Relaxed structures: SnGe3C4

The Sn and Ge atoms of SnGe3C4 were arranged in different patterns on the sites that they share. All patterns used one cell of 16 atoms with 8 of these sites, and the atoms and the lattice relaxed.

SnGe3C4 (C2/m), relaxed in PBE:
{"group": "C2/m", "cell": {"a": 11.549, "b": 6.676, "c": 6.864, "beta": 124.02}, "sites": [["C", "4i", 0.1989, 0, 0.3638], ["C", "4i", 0.2047, 0.5, 0.3607], ["C", "8j", 0.0431, 0.2399, 0.6366], ["Ge", "4i", 0.1684, 0, 0.7583], ["Ge", "8j", 0.0762, 0.2478, 0.2299], ["Sn", "4i", 0.1789, 0.5, 0.7875]]}

SnGe3C4 (R-3m), relaxed in PBE:
{"group": "R-3m", "cell": {"a": 6.684, "c": 17.093}, "sites": [["C", "6c", 0, 0, 0.0463], ["C", "18h", 0.0112, 0.5056, 0.9545], ["Ge", "18h", 0.0022, 0.5011, 0.4234], ["Sn", "6c", 0, 0, 0.4238]]}
